Tetragonal Cd2SnS2Te from first principles

Cd2SnS2Te was built from Pb2SnS2Te (I4/mmm; itself made from PbS by substitution) by replacing Pb by Cd.

Method
r2SCAN: meta-GGA DFT (VASP), gave the structure
PBEsol: plane-wave DFT (VASP), relaxed for itself
PET-MAD-S 1.6: machine-learned potential, relaxed for itself
rMS-RPBEl: meta-GGA DFT (VASP), relaxed for itself

Computing times, on virtual CPUs of a shared AMD EPYC server
Method | k-points | One run
r2SCAN (VASP) | 8×8×8 | 5.1 min on 2 CPUs
PBEsol (VASP) | 8×8×8 | 3.5 min on 1 CPU
rMS-RPBEl (VASP) | 8×8×8 | 2.9 min on 4 CPUs
HSE06 (VASP) | 8×8×8 | 50 min on 16 CPUs
PET-MAD-S 1.6 | n/a | under 1 s on 1 CPU
One run is the wall time to compute the 6-atom cell from scratch, at fixed geometry with those k-points, plus any analysis of its bands, orbitals and charges, which differs between methods. HSE06 (VASP) takes its exact exchange from every second k-point along each axis.

A machine-learned potential finds that this structure, once disturbed, distorts and gains at least 110 meV per atom. The formation energy's elemental references include the S8 molecule. rMS-RPBEl is a regularised meta-GGA “made simple”, meant for molecules on metals. The density of states is a broadened average over interpolated bands, and can be 20% or more from the value at the Fermi level itself.

Properties
Property | Method and value
Formation energy (eV/atom) | r2SCAN gives −0.433, PBEsol gives −0.337, PET-MAD-S 1.6 gives −0.465, rMS-RPBEl gives −0.260
Volume per atom (Å³) | r2SCAN gives 24.66, PBEsol gives 23.87, PET-MAD-S 1.6 gives 24.59, rMS-RPBEl gives 24.96
Density of states at E_F (states/eV per atom) | r2SCAN gives 0.10, PBEsol gives 0.15, rMS-RPBEl gives 0.11

It has no band gap in r2SCAN. It has none in HSE06 either.

Stability
At 0 K, PET-MAD-S 1.6 finds it unstable, with imaginary vibration at the zone centre (down to 87i cm⁻¹).

Structure
The crystal is tetragonal (I4/mmm). Its primitive cell in POSCAR format:
Cd2SnS2Te
1.0
0 -4.2096 0
-4.2096 0 0
2.1048 -2.1048 -8.3496
S Sn Te Cd
2 1 1 2
Direct
0.83 0.17 0.3401
0.17 0.83 0.6599
0 0 0
0.5 0.5 0
0.3236 0.6764 0.3528
0.6764 0.3236 0.6472